Relaxed structures: LiCrTiO4

Biaxial strain was applied to LiCrTiO4 in the (010) plane. Positive strain is tensile. Indices refer to the conventional cell of the ordered crystal (Imma). On the cubic axes of the simpler crystal in which Ti and Cr aren't told apart, (010) is of the type {110}. The atoms and the rest of the lattice relaxed, so that the only stress is the imposed one.

LiCrTiO4 (Imma), +0.8% biaxial strain in the (010) plane, spin-polarized, relaxed in PBEsol (VASP):
{"group": "Imma", "cell": {"a": 5.828, "b": 5.878, "c": 8.287}, "sites": [["Cr", "4c", 0.25, 0.25, 0.25], ["Li", "4e", 0, 0.25, 0.6269], ["O", "8h", 0, 0.0235, 0.2357], ["O", "8i", 0.2254, 0.25, 0.0104], ["Ti", "4a", 0, 0, 0]]}

LiCrTiO4 (Imma), +1.6% biaxial strain in the (010) plane, spin-polarized, relaxed in PBEsol (VASP):
{"group": "Imma", "cell": {"a": 5.853, "b": 5.874, "c": 8.353}, "sites": [["Cr", "4b", 0, 0, 0.5], ["Li", "4e", 0, 0.25, 0.8761], ["O", "8h", 0, 0.0252, 0.2614], ["O", "8i", 0.2266, 0.25, 0.4845], ["Ti", "4c", 0.25, 0.25, 0.25]]}

LiCrTiO4 (Imma), +2.4% biaxial strain in the (010) plane, spin-polarized, relaxed in PBEsol (VASP):
{"group": "Imma", "cell": {"a": 5.828, "b": 5.92, "c": 8.419}, "sites": [["Cr", "4b", 0, 0, 0.5], ["Li", "4e", 0, 0.25, 0.8757], ["O", "8h", 0, 0.0259, 0.2623], ["O", "8i", 0.2266, 0.25, 0.4834], ["Ti", "4c", 0.25, 0.25, 0.25]]}

LiCrTiO4 (Imma), +2.4% biaxial strain in the (010) plane, other dimensions held, spin-polarized, relaxed in PBEsol (VASP):
{"group": "Imma", "cell": {"a": 5.906, "b": 5.92, "c": 8.419}, "sites": [["Cr", "4b", 0, 0, 0.5], ["Li", "4e", 0, 0.25, 0.8766], ["O", "8h", 0, 0.0271, 0.2619], ["O", "8i", 0.2247, 0.25, 0.4833], ["Ti", "4c", 0.25, 0.25, 0.25]]}
